Relaxed structures: LaPdGa

In LaPdGa, one Ga atom in 9 was replaced by Al, Zn or In. All runs used one cell of 27 atoms, in which the atoms and the lattice relaxed.

LaPdGa (P31m), relaxed in r2SCAN:
{"group": "P31m", "cell": {"a": 7.293, "c": 4.235}, "sites": [["Ga", "3c", 0, 0.2272, 0.4993], ["La", "3c", 0, 0.5812, 0.0003], ["Pd", "1a", 0, 0, 0.9993], ["Pd", "2b", "1/3", "2/3", 0.5011]]}

LaPdGa (P31m), relaxed in PBEsol:
{"group": "P31m", "cell": {"a": 7.176, "c": 4.214}, "sites": [["Ga", "3c", 0, 0.7691, 0.5008], ["La", "3c", 0, 0.4195, 0.9996], ["Pd", "1a", 0, 0, 0.0009], ["Pd", "2b", "1/3", "2/3", 0.499]]}

LaPdGa (P31m), relaxed in HSE06:
{"group": "P31m", "cell": {"a": 7.3, "c": 4.243}, "sites": [["Ga", "3c", 0, 0.7718, 0.5006], ["La", "3c", 0, 0.4177, 0], ["Pd", "1a", 0, 0, 0.0003], ["Pd", "2b", "1/3", "2/3", 0.499]]}

LaPdGa (P31m), relaxed in HSE12s:
{"group": "P31m", "cell": {"a": 7.313, "c": 4.248}, "sites": [["Ga", "3c", 0, 0.2276, 0.4994], ["La", "3c", 0, 0.5826, 0], ["Pd", "1a", 0, 0, 0.9996], ["Pd", "2b", "1/3", "2/3", 0.501]]}

Al substituting for Ga in LaPdGa (P31m), 1 in 9, relaxed in r2SCAN:
27
Lattice="7.2969 0.0062 4.2416 -3.6434 6.3106 4.2422 -3.6538 -6.3162 4.2416" pbc="T T T"
Ga -0.842 -1.427 2.114
Ga 1.657 0.015 2.114
Al -0.806 1.396 2.125
La -2.108 -3.662 4.226
La 1.523 -2.638 4.238
Pd -0.013 0.022 4.234
La 4.225 -0.006 4.226
La -3.074 -0.019 4.264
La 1.553 2.653 4.264
La -2.126 3.682 4.264
Pd -0.003 -4.208 6.359
Pd -3.666 -2.173 6.374
Pd 3.646 -2.101 6.359
Ga -0.829 -1.434 6.359
Ga 1.657 0.001 6.359
Ga -0.83 1.438 6.356
Pd -3.652 2.104 6.367
Pd 3.715 2.088 6.374
Pd 0.004 4.215 6.367
Pd 3.621 -6.273 8.488
La 1.52 -2.633 8.469
La -3.054 -0.01 8.48
Pd -0.008 0.014 8.479
La 1.536 2.639 8.48
Ga -0.82 -1.428 10.606
Ga 1.646 -0.004 10.606
Ga -0.836 1.447 10.6

Al substituting for Ga in LaPdGa (P31m), 1 in 9, relaxed in PBEsol:
27
Lattice="7.1764 0.0041 4.2228 -3.5849 6.2092 4.2233 -3.5918 -6.2129 4.2228" pbc="T T T"
Ga -0.838 -1.429 2.106
Ga 1.657 0.011 2.106
Al -0.808 1.399 2.115
La -2.071 -3.599 4.208
La 1.502 -2.601 4.221
La -3.028 -0.017 4.244
Pd -0.01 0.017 4.215
La 4.152 -0.006 4.208
La 1.529 2.614 4.244
La -2.089 3.618 4.245
Pd -0.004 -4.14 6.331
Pd -3.603 -2.123 6.344
Pd 3.588 -2.067 6.331
Ga -0.831 -1.434 6.33
Ga 1.657 0.003 6.33
Ga -0.83 1.437 6.328
Pd -3.592 2.07 6.339
Pd 3.64 2.059 6.344
Pd 0.003 4.146 6.339
La 1.497 -2.594 8.43
La -3.009 -0.009 8.443
Pd -0.007 0.012 8.44
La 1.512 2.601 8.443
Pd 3.567 -6.179 8.45
Ga -0.819 -1.429 10.559
Ga 1.647 -0.005 10.559
Ga -0.833 1.443 10.554

Al substituting for Ga in LaPdGa (P31m), 1 in 9, relaxed in HSE06:
27
Lattice="7.305 0.0071 4.2482 -3.6464 6.3157 4.2483 -3.6587 -6.3228 4.2482" pbc="T T T"
Ga -0.845 -1.441 2.118
Ga 1.67 0.011 2.118
Al -0.809 1.402 2.128
La -2.116 -3.674 4.232
La 1.52 -2.633 4.244
Pd -0.012 0.021 4.238
La 4.24 -0.005 4.232
La -3.068 -0.017 4.268
La 1.549 2.649 4.268
La -2.131 3.69 4.268
Pd -0.005 -4.213 6.369
Pd -3.667 -2.164 6.383
Pd 3.651 -2.102 6.369
Ga -0.834 -1.443 6.369
Ga 1.666 0.001 6.369
Ga -0.835 1.446 6.365
Pd -3.657 2.106 6.377
Pd 3.707 2.094 6.383
Pd 0.004 4.22 6.377
Pd 3.626 -6.28 8.506
La 1.519 -2.631 8.481
La -3.047 -0.01 8.493
Pd -0.006 0.01 8.493
La 1.532 2.634 8.493
Ga -0.825 -1.437 10.623
Ga 1.657 -0.004 10.623
Ga -0.839 1.453 10.617

Zn substituting for Ga in LaPdGa (P31m), 1 in 9, relaxed in r2SCAN:
27
Lattice="7.2944 -0.0123 4.2276 -3.6568 6.3337 4.2256 -3.6365 -6.3233 4.2276" pbc="T T T"
Ga -0.818 -1.433 2.116
Ga 1.65 -0.009 2.116
Zn -0.826 1.431 2.113
La -2.116 -3.673 4.223
La 1.54 -2.667 4.231
Pd 0.029 -0.05 4.24
La -3.035 0.009 4.232
La 4.239 -0.004 4.223
La 1.51 2.633 4.232
La -2.131 3.691 4.229
Pd -3.639 6.303 4.217
Pd -0.003 -4.225 6.347
Pd -3.644 -2.089 6.337
Pd 3.66 -2.109 6.347
Ga -0.833 1.442 6.324
Pd -3.656 2.113 6.344
Pd 3.631 2.112 6.337
Pd -0.002 4.222 6.344
Ga -0.84 -1.449 6.352
Ga 1.675 0.003 6.352
La 1.52 -2.633 8.45
Pd -0.01 0.017 8.443
La -3.062 0.001 8.457
La 1.53 2.652 8.457
Ga -0.834 -1.43 10.548
Ga 1.656 0.007 10.548
Ga -0.834 1.444 10.579

Zn substituting for Ga in LaPdGa (P31m), 1 in 9, relaxed in PBEsol:
27
Lattice="7.1712 -0.0111 4.2121 -3.5946 6.2261 4.211 -3.576 -6.216 4.2121" pbc="T T T"
Ga -0.817 -1.421 2.106
Ga 1.64 -0.003 2.106
Zn -0.824 1.428 2.103
La -2.081 -3.608 4.209
La 1.513 -2.621 4.217
La -2.987 0.011 4.215
Pd 0.026 -0.044 4.227
La 4.166 -0.002 4.209
La 1.484 2.592 4.215
La -2.091 3.622 4.212
Pd -3.578 6.197 4.194
Pd -0.003 -4.154 6.323
Pd -3.584 -2.051 6.314
Pd 3.599 -2.074 6.323
Ga -0.835 -1.446 6.329
Ga 1.669 0 6.329
Ga -0.831 1.439 6.31
Pd -3.591 2.078 6.322
Pd 3.568 2.078 6.314
Pd -0.004 4.149 6.322
La 1.499 -2.597 8.421
La -3.015 0 8.427
Pd -0.008 0.013 8.417
La 1.507 2.611 8.427
Ga -0.833 -1.433 10.511
Ga 1.657 0.005 10.511
Ga -0.833 1.442 10.535

Zn substituting for Ga in LaPdGa (P31m), 1 in 9, relaxed in HSE06:
27
Lattice="7.3162 -0.0147 4.228 -3.6687 6.3544 4.2243 -3.6454 -6.3433 4.228" pbc="T T T"
Ga -0.822 -1.456 2.118
Ga 1.672 -0.016 2.118
Zn -0.832 1.44 2.115
La -2.119 -3.69 4.219
La 1.544 -2.674 4.229
Pd 0.035 -0.061 4.245
La -3.038 0.004 4.235
La 4.255 -0.01 4.219
La 1.516 2.633 4.235
La -2.147 3.719 4.233
Pd -3.648 6.318 4.215
Pd -0.002 -4.24 6.348
Pd -3.654 -2.089 6.336
Pd 3.673 -2.118 6.348
Ga -0.842 1.458 6.319
Pd -3.665 2.118 6.342
Pd 3.636 2.12 6.336
Pd -0.002 4.233 6.342
Ga -0.85 -1.465 6.355
Ga 1.694 0.004 6.355
La 1.516 -2.626 8.444
Pd -0.013 0.023 8.439
La -3.064 0 8.456
La 1.532 2.653 8.456
Ga -0.842 -1.44 10.543
Ga 1.668 0.01 10.543
Ga -0.841 1.457 10.583

In substituting for Ga in LaPdGa (P31m), 1 in 9, relaxed in r2SCAN:
27
Lattice="7.3186 -0.0203 4.2448 -3.6779 6.3704 4.2468 -3.6418 -6.3482 4.2448" pbc="T T T"
Ga -0.827 -1.469 2.124
Ga 1.686 -0.018 2.124
In -0.86 1.49 2.119
La -2.09 -3.678 4.222
La 4.23 -0.029 4.222
La 1.555 -2.694 4.255
Pd 0.045 -0.078 4.275
La -3.084 0.004 4.269
La 1.539 2.673 4.269
La -2.16 3.741 4.282
Pd 0.007 -4.246 6.374
Pd -3.644 -2.06 6.373
Pd 3.673 -2.129 6.374
Ga -0.848 -1.441 6.37
Ga 1.672 0.014 6.37
Ga -0.83 1.437 6.352
Pd -3.659 2.128 6.37
Pd 3.606 2.126 6.373
Pd -0.013 4.233 6.37
La 1.511 -2.618 8.449
La -3.059 0.015 8.493
Pd -0.007 0.012 8.486
La 1.517 2.657 8.493
Ga -0.832 -1.441 10.601
Ga 1.664 0 10.601
Ga -0.832 1.442 10.626
Pd 0.027 -0.047 12.701

In substituting for Ga in LaPdGa (P31m), 1 in 9, relaxed in PBEsol:
27
Lattice="7.2007 -0.0191 4.2251 -3.6177 6.266 4.2265 -3.5838 -6.2456 4.2251" pbc="T T T"
Ga -0.827 -1.47 2.117
Ga 1.687 -0.019 2.117
In -0.852 1.475 2.113
La -2.061 -3.619 4.205
La 1.53 -2.649 4.235
La -3.033 0.005 4.248
La 4.165 -0.025 4.205
La 1.512 2.63 4.248
Pd 0.042 -0.073 4.263
La -2.123 3.677 4.258
Pd 0.007 -4.176 6.344
Pd 3.613 -2.093 6.344
Pd -3.586 -2.02 6.343
Ga -0.845 -1.45 6.341
Ga 1.678 0.007 6.341
Ga -0.835 1.445 6.325
Pd -3.599 2.094 6.34
Pd 3.543 2.096 6.343
Pd -0.014 4.164 6.34
La 1.491 -2.582 8.414
Pd -0.007 0.012 8.437
La -3.015 0.014 8.453
La 1.495 2.618 8.453
Ga -0.832 -1.439 10.549
Ga 1.662 0.001 10.549
Ga -0.832 1.441 10.569
Pd 0.027 -0.046 12.641

In substituting for Ga in LaPdGa (P31m), 1 in 9, relaxed in HSE06:
27
Lattice="7.3259 -0.0183 4.2536 -3.68 6.374 4.2558 -3.6471 -6.3536 4.2536" pbc="T T T"
Ga -0.833 -1.476 2.13
Ga 1.695 -0.017 2.13
In -0.862 1.493 2.126
La -2.099 -3.69 4.229
La 4.245 -0.028 4.229
La 1.551 -2.687 4.262
Pd 0.042 -0.073 4.287
La -3.078 0.003 4.278
La 1.537 2.667 4.278
La -2.166 3.752 4.29
Pd 0.006 -4.248 6.387
Pd -3.651 -2.065 6.387
Pd 3.675 -2.129 6.387
Ga -0.853 -1.452 6.384
Ga 1.684 0.012 6.384
Ga -0.836 1.449 6.367
Pd -3.662 2.131 6.383
Pd 3.614 2.13 6.387
Pd -0.014 4.237 6.383
La 1.509 -2.614 8.467
La -3.051 0.013 8.509
Pd -0.008 0.013 8.503
La 1.514 2.649 8.509
Ga -0.836 -1.45 10.624
Ga 1.673 -0.001 10.624
Ga -0.838 1.451 10.647
Pd 0.024 -0.042 12.73

In substituting for Ga in LaPdGa (P31m), 1 in 9, relaxed in HSE12s:
27
Lattice="7.3423 -0.0189 4.2553 -3.6888 6.3892 4.2575 -3.6548 -6.3681 4.2553" pbc="T T T"
Ga -0.832 -1.475 2.131
Ga 1.694 -0.017 2.131
In -0.863 1.495 2.126
La -2.103 -3.699 4.231
La 4.255 -0.029 4.231
La 1.554 -2.692 4.264
Pd 0.042 -0.073 4.287
La -3.085 0.002 4.28
La 1.54 2.673 4.28
La -2.171 3.76 4.292
Pd 0.007 -4.257 6.389
Pd -3.659 -2.072 6.39
Pd 3.683 -2.135 6.389
Ga -0.853 -1.45 6.386
Ga 1.682 0.014 6.386
Ga -0.836 1.448 6.368
Pd -3.671 2.135 6.385
Pd 3.624 2.133 6.39
Pd -0.014 4.247 6.385
La 1.512 -2.619 8.471
La -3.057 0.014 8.513
Pd -0.008 0.014 8.506
La 1.517 2.654 8.513
Ga -0.835 -1.448 10.628
Ga 1.672 -0.001 10.628
Ga -0.837 1.45 10.653
Pd 0.024 -0.042 12.736
